Relaxed structures: CdO

One point defect at a time was put into CdO: O vacancy; Cd vacancy; H interstitial. The perfect cell has 32 atoms. Its lattice was held, and the atoms relaxed.

A neutral O vacancy in CdO (F-43m), 32-atom cell, relaxed in PBE (Quantum ESPRESSO):
{"group": "I-43m", "cell": {"a": 10.296}, "sites": [["Cd", "8c", 0.1133, 0.1133, 0.1133], ["Cd", "24g", 0.1248, 0.3736, 0.3736], ["O", "6b", 0, 0, 0.5], ["O", "24g", 0.0021, 0.246, 0.246]]}

A neutral Cd vacancy in CdO (F-43m), 32-atom cell, spin-polarized, relaxed in PBE (Quantum ESPRESSO):
{"group": "I-43m", "cell": {"a": 10.296}, "sites": [["Cd", "6b", 0, 0, 0.5], ["Cd", "24g", 0.0027, 0.2489, 0.2489], ["O", "8c", 0.14, 0.14, 0.86], ["O", "24g", 0.1233, 0.375, 0.625]]}

A neutral H interstitial in CdO (F-43m), 32-atom cell, relaxed in PBE (Quantum ESPRESSO):
{"group": "R3m", "cell": {"a": 14.56, "c": 8.916}, "sites": [["Cd", "3a", 0, 0, 0.7136], ["Cd", "9b", 0.0843, 0.1686, 0.4099], ["Cd", "9b", 0.167, 0.3341, 0.0774], ["Cd", "9b", 0.1841, 0.0921, 0.0797], ["Cd", "18c", 0.0838, 0.4154, 0.4089], ["H", "3a", 0, 0, 0.1735], ["O", "3a", 0, 0, 0.0621], ["O", "9b", 0.0002, 0.5001, 0.9925], ["O", "9b", 0.0838, 0.1676, 0.6626], ["O", "9b", 0.1653, 0.0827, 0.3282], ["O", "18c", 0.0016, 0.2526, 0.991]]}
